Relaxed structures: HfSeS

In HfSeS, every Hf atom was replaced by Ti, Zr, Sn or Pt. Each began in the structure of HfSeS, and the atoms and the lattice relaxed within its symmetry.

PtSeS (P-3m1), held on the lattice of HfSeS, relaxed in PBE+D3(BJ) (VASP):
{"group": "P-3m1", "cell": {"a": 3.655, "c": 11.847}, "sites": [["Pt", "1a", 0, 0, 0], ["Pt", "1b", 0, 0, 0.5], ["S", "2d", "1/3", "2/3", 0.5998], ["Se", "2d", "1/3", "2/3", 0.1149]]}
